Relaxed structures: BaZn2Si2

Films of BaZn2Si2 with (100) faces were cut to different thicknesses. Each has the bulk's composition, and bare surfaces. The in-plane lattice was held at the bulk's, and all atoms relaxed.

BaZn2Si2 (I4/mmm), relaxed in r2SCAN (our DFT code):
{"group": "I4/mmm", "cell": {"a": 4.495, "c": 10.112}, "sites": [["Ba", "2a", 0, 0, 0], ["Si", "4e", 0, 0, 0.3794], ["Zn", "4d", 0, 0.5, 0.25]]}

BaZn2Si2 (I4/mmm), relaxed in BEEF-vdW (VASP):
{"group": "I4/mmm", "cell": {"a": 4.54, "c": 10.172}, "sites": [["Ba", "2a", 0, 0, 0], ["Si", "4e", 0, 0, 0.3806], ["Zn", "4d", 0, 0.5, 0.25]]}

BaZn2Si2 (I4/mmm), relaxed in r2SCAN+SOC (our DFT code):
{"group": "I4/mmm", "cell": {"a": 4.495, "c": 10.112}, "sites": [["Ba", "2a", 0, 0, 0], ["Si", "4e", 0, 0, 0.3794], ["Zn", "4d", 0, 0.5, 0.25]]}

The (100) surface of BaZn2Si2 (I4/mmm), 4.4 Å film, relaxed in r2SCAN (our DFT code):
10
Lattice="10.1123 0 0 0 4.4952 0 0 0 15.2205" pbc="T T F"
Ba 5.056 2.248 6.207
Zn 2.264 0 6.556
Zn 7.848 0 6.556
Si 1.187 2.248 6.645
Si 8.926 2.248 6.645
Si 3.869 0 8.576
Si 6.243 0 8.576
Zn 2.792 2.248 8.665
Zn 7.32 2.248 8.665
Ba 0 0 9.014

The (100) surface of BaZn2Si2 (I4/mmm), 4.4 Å film, relaxed in PBEsol (our DFT code):
10
Lattice="10.0001 0 0 0 4.4406 0 0 0 15.2205" pbc="T T F"
Ba 5 2.22 6.255
Zn 2.261 0 6.547
Zn 7.739 0 6.547
Si 1.185 2.22 6.634
Si 8.815 2.22 6.634
Si 3.815 0 8.587
Si 6.185 0 8.587
Zn 2.739 2.22 8.673
Zn 7.261 2.22 8.673
Ba 0 0 8.966

The (100) surface of BaZn2Si2 (I4/mmm), 4.4 Å film, relaxed in BEEF-vdW (VASP):
10
Lattice="10.1718 0 0 0 4.5398 0 0 0 15.2205" pbc="T T F"
Ba 5.086 2.27 6.232
Zn 2.286 0 6.485
Zn 7.886 0 6.485
Si 1.188 2.27 6.639
Si 8.984 2.27 6.639
Si 3.898 0 8.581
Si 6.274 0 8.581
Zn 2.8 2.27 8.736
Zn 7.372 2.27 8.736
Ba 0 0 8.989

The (100) surface of BaZn2Si2 (I4/mmm), 4.4 Å film, relaxed in r2SCAN+SOC (our DFT code):
10
Lattice="10.1125 0 0 0 4.4945 0 0 0 15.2205" pbc="T T F"
Ba 5.056 2.247 6.208
Zn 2.264 0 6.556
Zn 7.848 0 6.556
Si 1.187 2.247 6.646
Si 8.926 2.247 6.646
Si 3.87 0 8.575
Si 6.243 0 8.575
Zn 2.792 2.247 8.665
Zn 7.32 2.247 8.665
Ba 0 0 9.013

The (100) surface of BaZn2Si2 (I4/mmm), 6.7 Å film, relaxed in r2SCAN (our DFT code):
15
Lattice="10.1123 0 0 0 4.4952 0 0 0 17.4411" pbc="T T F"
Ba 5.056 2.248 6.417
Zn 2.278 0 6.471
Zn 7.834 0 6.471
Si 1.229 2.248 6.458
Si 8.883 2.248 6.458
Ba 0 0 8.721
Si 3.851 0 8.721
Si 6.261 0 8.721
Zn 2.475 2.248 8.721
Zn 7.637 2.248 8.721
Zn 2.278 0 10.97
Zn 7.834 0 10.97
Si 1.229 2.248 10.983
Ba 5.056 2.248 11.024
Si 8.883 2.248 10.983

The (100) surface of BaZn2Si2 (I4/mmm), 6.7 Å film, relaxed in PBEsol (our DFT code):
15
Lattice="10.0001 0 0 0 4.4406 0 0 0 17.4411" pbc="T T F"
Zn 2.286 0 6.517
Zn 7.714 0 6.517
Si 1.223 2.22 6.477
Ba 5 2.22 6.458
Si 8.778 2.22 6.477
Ba 0 0 8.721
Si 3.803 0 8.721
Si 6.197 0 8.721
Zn 2.437 2.22 8.721
Zn 7.563 2.22 8.721
Zn 2.286 0 10.924
Zn 7.714 0 10.924
Si 1.223 2.22 10.964
Ba 5 2.22 10.984
Si 8.778 2.22 10.964

The (100) surface of BaZn2Si2 (I4/mmm), 6.7 Å film, relaxed in BEEF-vdW (VASP):
15
Lattice="10.1718 0 0 0 4.5398 0 0 0 17.4411" pbc="T T F"
Zn 2.28 0 6.339
Zn 7.892 0 6.339
Si 1.221 2.27 6.425
Ba 5.086 2.27 6.44
Si 8.951 2.27 6.425
Ba 0 0 8.721
Si 3.875 0 8.721
Si 6.297 0 8.721
Zn 2.479 2.27 8.721
Zn 7.693 2.27 8.721
Si 1.221 2.27 11.016
Ba 5.086 2.27 11.001
Si 8.951 2.27 11.016
Zn 2.28 0 11.102
Zn 7.892 0 11.102

The (100) surface of BaZn2Si2 (I4/mmm), 6.7 Å film, relaxed in r2SCAN+SOC (our DFT code):
15
Lattice="10.1125 0 0 0 4.4945 0 0 0 17.4411" pbc="T T F"
Ba 5.056 2.247 6.416
Zn 2.279 0 6.471
Zn 7.834 0 6.471
Si 1.229 2.247 6.458
Si 8.883 2.247 6.458
Ba 0 0 8.721
Si 3.851 0 8.721
Si 6.261 0 8.721
Zn 2.475 2.247 8.721
Zn 7.638 2.247 8.721
Zn 2.279 0 10.97
Zn 7.834 0 10.97
Si 1.229 2.247 10.983
Ba 5.056 2.247 11.025
Si 8.883 2.247 10.983

The (100) surface of BaZn2Si2 (I4/mmm), 8.9 Å film, relaxed in r2SCAN (our DFT code):
20
Lattice="10.1123 0 0 0 4.4952 0 0 0 19.6616" pbc="T T F"
Ba 5.056 2.248 6.354
Zn 2.248 0 6.495
Zn 7.864 0 6.495
Si 1.22 2.248 6.521
Si 8.892 2.248 6.521
Si 3.835 0 8.567
Si 6.277 0 8.567
Ba 0 0 8.827
Zn 2.492 2.248 8.752
Zn 7.621 2.248 8.752
Ba 5.056 2.248 10.834
Zn 2.565 0 10.91
Zn 7.548 0 10.91
Si 1.221 2.248 11.094
Si 8.892 2.248 11.094
Si 3.836 0 13.141
Si 6.276 0 13.141
Zn 2.808 2.248 13.166
Zn 7.305 2.248 13.166
Ba 0 0 13.307

The (100) surface of BaZn2Si2 (I4/mmm), 8.9 Å film, relaxed in PBEsol (our DFT code):
20
Lattice="10.0001 0 0 0 4.4406 0 0 0 19.6616" pbc="T T F"
Ba 5 2.22 6.407
Zn 2.255 0 6.53
Zn 7.745 0 6.53
Si 1.213 2.22 6.555
Si 8.788 2.22 6.555
Si 3.791 0 8.592
Si 6.209 0 8.592
Ba 0 0 8.829
Zn 2.46 2.22 8.773
Zn 7.54 2.22 8.773
Ba 5 2.22 10.832
Zn 2.54 0 10.889
Zn 7.46 0 10.889
Si 1.209 2.22 11.069
Si 8.791 2.22 11.069
Si 3.787 0 13.107
Si 6.213 0 13.107
Zn 2.745 2.22 13.131
Zn 7.255 2.22 13.131
Ba 0 0 13.254

The (100) surface of BaZn2Si2 (I4/mmm), 8.9 Å film, relaxed in BEEF-vdW (VASP):
20
Lattice="10.1718 0 0 0 4.5398 0 0 0 19.6616" pbc="T T F"
Zn 2.267 0 6.384
Zn 7.905 0 6.384
Ba 5.086 2.27 6.354
Si 1.213 2.27 6.48
Si 8.959 2.27 6.48
Si 3.866 0 8.548
Si 6.306 0 8.548
Zn 2.498 2.27 8.732
Zn 7.674 2.27 8.732
Ba 0 0 8.821
Ba 5.086 2.27 10.841
Zn 2.588 0 10.93
Zn 7.584 0 10.93
Si 1.22 2.27 11.114
Si 8.951 2.27 11.114
Si 3.873 0 13.182
Si 6.299 0 13.182
Ba 0 0 13.308
Zn 2.819 2.27 13.277
Zn 7.353 2.27 13.277

The (100) surface of BaZn2Si2 (I4/mmm), 8.9 Å film, relaxed in r2SCAN+SOC (our DFT code):
20
Lattice="10.1125 0 0 0 4.4945 0 0 0 19.6616" pbc="T T F"
Ba 5.056 2.247 6.354
Zn 2.25 0 6.496
Zn 7.863 0 6.496
Si 1.22 2.247 6.521
Si 8.893 2.247 6.521
Si 3.836 0 8.568
Si 6.277 0 8.568
Ba 0 0 8.828
Zn 2.491 2.247 8.751
Zn 7.621 2.247 8.751
Ba 5.056 2.247 10.834
Zn 2.565 0 10.911
Zn 7.548 0 10.911
Si 1.221 2.247 11.094
Si 8.892 2.247 11.094
Si 3.837 0 13.141
Si 6.276 0 13.141
Zn 2.806 2.247 13.165
Zn 7.306 2.247 13.165
Ba 0 0 13.308
